Relaxed structures: HgIn2Te4

One point defect at a time was put into HgIn2Te4: In vacancy (site 1 of 2); Ne interstitial; H interstitial. The perfect cell has 35 atoms. Its lattice was held, and the atoms relaxed.

A neutral In vacancy (site 1 of 2) in HgIn2Te4 (I-4), 35-atom cell, spin-polarized, relaxed in PBEsol:
{"group": "I-4", "cell": {"a": 13.935, "c": 12.399}, "sites": [["Hg", "2d", 0, 0.5, 0.75], ["Hg", "8g", 0.1008, 0.1994, 0.2436], ["In", "2c", 0, 0.5, 0.25], ["In", "8g", 0.0981, 0.193, 0.7575], ["In", "8g", 0.1015, 0.6908, 0.9956], ["Te", "8g", 0.0274, 0.3418, 0.3878], ["Te", "8g", 0.0367, 0.8954, 0.6208], ["Te", "8g", 0.0448, 0.8596, 0.0978], ["Te", "8g", 0.0701, 0.3553, 0.8873], ["Te", "8g", 0.2315, 0.7502, 0.386]]}

A neutral Ne interstitial in HgIn2Te4 (I-4), 35-atom cell, relaxed in PBEsol:
36
Lattice="-9.3481 -3.116 6.1993 3.116 -9.3481 6.1993 -3.116 9.3481 6.1993" pbc="T T T"
Hg -0.056 0.017 0.058
In -3.16 0.025 3.076
Te -1.414 -1.724 4.425
Te 1.285 -4.502 4.454
In -6.311 0.027 6.145
Hg -3.178 3.12 6.133
In -0.045 -6.208 6.224
Hg -3.193 -3.045 6.17
In -0.056 0.017 6.156
Te -4.597 -1.33 7.908
Te -1.882 1.289 7.863
Te -8.038 1.39 7.883
Te -4.539 4.875 7.883
Te 1.698 -7.549 7.957
Te -8.042 -4.882 7.957
Te -1.639 -4.652 7.974
In -6.288 3.133 9.237
In -6.301 -3.108 9.275
In 0.084 -2.951 9.331
Te -1.829 -7.593 10.604
Te -4.515 -4.838 10.603
Te -8.046 -1.359 10.624
Te -4.488 1.377 10.624
Te -8.089 4.889 10.624
Te -4.561 -11.111 10.668
Te -1.783 -1.32 10.667
Te -10.745 1.419 10.653
Hg -6.282 -6.202 12.331
In -3.15 -3.11 12.344
Ne -6.289 3.133 12.337
Hg -6.267 -0.038 12.37
In -9.416 3.125 12.423
Te -7.578 -4.373 14.062
Te -4.864 -1.753 14.107
Te -7.822 1.569 14.173
In -9.544 -0.132 15.531

A neutral H interstitial in HgIn2Te4 (I-4), 35-atom cell, relaxed in PBEsol:
36
Lattice="-9.3481 -3.116 6.1993 3.116 -9.3481 6.1993 -3.116 9.3481 6.1993" pbc="T T T"
Te -1.337 1.734 1.802
In -3.083 0.022 3.219
Te -1.339 -1.755 4.529
Te 1.355 -4.495 4.55
In 0.015 -6.271 6.266
Hg -3.077 -3.154 6.266
In -6.156 0.058 6.331
Hg -3.104 3.124 6.276
Hg -3.302 9.029 6.438
Te -4.463 -7.597 8.001
Te -1.716 -4.908 8.01
Te -4.453 -1.405 8.018
Te -7.968 1.346 8.041
Te -1.741 1.337 8.003
Te -4.473 4.862 8.032
Te -7.895 -4.978 8.081
In -6.208 -3.129 9.388
In 0.023 -3.148 9.356
In -6.214 3.104 9.372
Te -1.751 -7.586 10.722
Te -4.474 -4.917 10.699
Te -7.981 -1.402 10.724
Te -1.799 -1.438 10.669
Te -10.692 1.342 10.711
Te -4.461 1.352 10.713
Te -7.964 4.846 10.728
Te -4.602 -11.018 10.845
Hg -6.236 0.003 12.44
In -9.32 3.087 12.436
Hg -6.21 -6.245 12.484
In -3.129 -3.196 12.464
In -9.332 -3.136 12.472
Te -7.598 -4.486 14.217
Te -4.839 -1.712 14.225
In -9.403 0.06 15.482
H -6.427 -1.693 15.807
